Relaxed structures: KCuH3

A uniaxial stress strained KCuH3 along [110]. Positive strain is tensile. Indices refer to the conventional cell of the ordered crystal (I4/mcm). The atoms and the rest of the lattice relaxed, so that the only stress is the imposed one.

KCuH3 (I4/mcm), relaxed in PBEsol (VASP) (doubtful: the cell's symmetry or starting geometry may have kept it from a lower structure):
{"group": "I4/mcm", "cell": {"a": 5.66, "c": 6.947}, "sites": [["Cu", "4d", 0, 0.5, 0], ["H", "4b", 0, 0.5, 0.25], ["H", "8h", 0.1968, 0.3032, 0], ["K", "4a", 0, 0, 0.25]]}

KCuH3 (I4/mcm), relaxed in WC (SIESTA) (doubtful: the cell's symmetry or starting geometry may have kept it from a lower structure):
{"group": "I4/mcm", "cell": {"a": 5.659, "c": 6.955}, "sites": [["Cu", "4d", 0, 0.5, 0], ["H", "4b", 0, 0.5, 0.25], ["H", "8h", 0.1953, 0.3047, 0], ["K", "4a", 0, 0, 0.25]]}

KCuH3 (I4/mcm), -2.4% uniaxial strain along [110], relaxed in PBEsol (VASP) (doubtful: the cells may differ in a second way, such as a distortion that only some of them made, so their differences needn't come from the stated change):
{"group": "Fmmm", "cell": {"a": 6.96, "b": 7.812, "c": 8.176}, "sites": [["Cu", "4a", 0, 0, 0], ["Cu", "4b", 0, 0, 0.5], ["H", "8g", 0.2434, 0, 0], ["H", "8h", 0, 0.2022, 0], ["H", "8i", 0, 0, 0.3075], ["K", "8f", 0.25, 0.25, 0.25]]}

KCuH3 (I4/mcm), -2.4% uniaxial strain along [110], relaxed in r2SCAN (our DFT code) (doubtful: the cells may differ in a second way, such as a distortion that only some of them made, so their differences needn't come from the stated change):
{"group": "Fmmm", "cell": {"a": 7.188, "b": 8.012, "c": 8.313}, "sites": [["Cu", "4a", 0, 0, 0], ["Cu", "4b", 0, 0, 0.5], ["H", "8g", 0.2215, 0, 0], ["H", "8h", 0, 0.1921, 0], ["H", "8i", 0, 0, 0.3126], ["K", "8f", 0.25, 0.25, 0.25]]}

KCuH3 (I4/mcm), -1.2% uniaxial strain along [110], relaxed in PBEsol (VASP) (doubtful: the cells may differ in a second way, such as a distortion that only some of them made, so their differences needn't come from the stated change):
{"group": "Fmmm", "cell": {"a": 6.956, "b": 7.908, "c": 8.103}, "sites": [["Cu", "4a", 0, 0, 0], ["Cu", "4b", 0, 0, 0.5], ["H", "8g", 0.2447, 0, 0], ["H", "8h", 0, 0.1994, 0], ["H", "8i", 0, 0, 0.3058], ["K", "8f", 0.25, 0.25, 0.25]]}

KCuH3 (I4/mcm), -1.2% uniaxial strain along [110], relaxed in r2SCAN (our DFT code) (doubtful: the cells may differ in a second way, such as a distortion that only some of them made, so their differences needn't come from the stated change):
{"group": "Fmmm", "cell": {"a": 7.121, "b": 8.111, "c": 8.288}, "sites": [["Cu", "4a", 0, 0, 0], ["Cu", "4b", 0, 0, 0.5], ["H", "8g", 0.2252, 0, 0], ["H", "8h", 0, 0.1897, 0], ["H", "8i", 0, 0, 0.3119], ["K", "8f", 0.25, 0.25, 0.25]]}

KCuH3 (I4/mcm), +1.2% uniaxial strain along [110], relaxed in PBEsol (VASP) (doubtful: the cells may differ in a second way, such as a distortion that only some of them made, so their differences needn't come from the stated change):
{"group": "Fmmm", "cell": {"a": 6.962, "b": 7.878, "c": 8.1}, "sites": [["Cu", "4a", 0, 0, 0], ["Cu", "4b", 0, 0, 0.5], ["H", "8g", 0.2443, 0, 0.5], ["H", "8h", 0, 0.2003, 0.5], ["H", "8i", 0, 0, 0.1943], ["K", "8f", 0.25, 0.25, 0.25]]}

KCuH3 (I4/mcm), +2.4% uniaxial strain along [110], relaxed in PBEsol (VASP) (doubtful: the cells may differ in a second way, such as a distortion that only some of them made, so their differences needn't come from the stated change):
{"group": "Fmmm", "cell": {"a": 6.987, "b": 7.772, "c": 8.196}, "sites": [["Cu", "4a", 0, 0, 0], ["Cu", "4b", 0, 0, 0.5], ["H", "8g", 0.2404, 0, 0.5], ["H", "8h", 0, 0.2032, 0.5], ["H", "8i", 0, 0, 0.1919], ["K", "8f", 0.25, 0.25, 0.25]]}

KCuH3 (I4/mcm), +2.4% uniaxial strain along [110], relaxed in PBE+D3(BJ) (our DFT code) (doubtful: the cells may differ in a second way, such as a distortion that only some of them made, so their differences needn't come from the stated change):
{"group": "Fmmm", "cell": {"a": 7.234, "b": 7.57, "c": 8.204}, "sites": [["Cu", "4a", 0, 0, 0], ["Cu", "4b", 0, 0, 0.5], ["H", "8g", 0.2217, 0, 0.5], ["H", "8h", 0, 0.208, 0.5], ["H", "8i", 0, 0, 0.1918], ["K", "8f", 0.25, 0.25, 0.25]]}

KCuH3 (I4/mcm), +2.4% uniaxial strain along [110], other dimensions held, relaxed in PBEsol (VASP) (doubtful: the cells may differ in a second way, such as a distortion that only some of them made, so their differences needn't come from the stated change):
{"group": "Fmmm", "cell": {"a": 6.947, "b": 8.004, "c": 8.196}, "sites": [["Cu", "4a", 0, 0, 0], ["Cu", "4b", 0, 0, 0.5], ["H", "8g", 0.2454, 0, 0.5], ["H", "8h", 0, 0.1968, 0.5], ["H", "8i", 0, 0, 0.1918], ["K", "8f", 0.25, 0.25, 0.25]]}

KCuH3 (I4/mcm), +2.4% uniaxial strain along [110], other dimensions held, relaxed in r2SCAN (our DFT code) (doubtful: the cells may differ in a second way, such as a distortion that only some of them made, so their differences needn't come from the stated change):
{"group": "Fmmm", "cell": {"a": 6.926, "b": 8.209, "c": 8.406}, "sites": [["Cu", "4a", 0, 0, 0], ["Cu", "4b", 0, 0, 0.5], ["H", "8g", 0.2342, 0, 0.5], ["H", "8h", 0, 0.1878, 0.5], ["H", "8i", 0, 0, 0.1859], ["K", "8f", 0.25, 0.25, 0.25]]}
